CoMnAs2 (Pmn21)

The starting structure is that of MnP (Pnma), with half of the Mn replaced by Co and P replaced by As in one ordered arrangement.

PBE: plane-wave DFT (Quantum ESPRESSO), gave the structure
SevenNet-0: machine-learned potential, relaxed for itself

Computing times, on virtual CPUs of a shared server
Method | k-points | One run
PBE (Quantum ESPRESSO) | 11×7×7 | 5.6 min on 8 CPUs
SevenNet-0 | n/a | under 1 s on 1 CPU
One run is the wall time to compute the 8-atom cell from scratch, at fixed geometry with those k-points, plus any analysis of its bands, orbitals and charges, which differs between methods.

The density of states is a broadened average over interpolated bands, and can be 20% or more from the value at the Fermi level itself. The formation energy's elemental references include antiferromagnetic fcc Mn. The spins were started parallel, and another order may lie lower.

{"space_group": "Pmn21 (No. 31)", "abc_angstrom": [3.458, 5.383, 5.976], "angles": [90, 90, 90], "sites": [["Mn", "2a", 0, 0.2556, 0.6984], ["Co", "2a", 0, 0.7513, 0.8032], ["As", "2a", 0, 0.9556, 0.4156], ["As", "2a", 0, 0.4437, 0.0828]]}

Property | Method and value
Formation energy (eV/atom) | PBE gives −0.227, SevenNet-0 gives −0.317
Spin moment per atom (μB) | PBE gives 0.31
Volume per atom (Å³) | PBE gives 13.90, SevenNet-0 gives 13.77
Bulk modulus (GPa) | SevenNet-0 gives 121
Density of states at E_F (states/eV per atom) | PBE gives 0.86

It has no band gap in PBE, and the states at the Fermi level are mainly Mn d and Co d.

At 0 K, SevenNet-0 finds no imaginary vibration in a supercell of 32 atoms.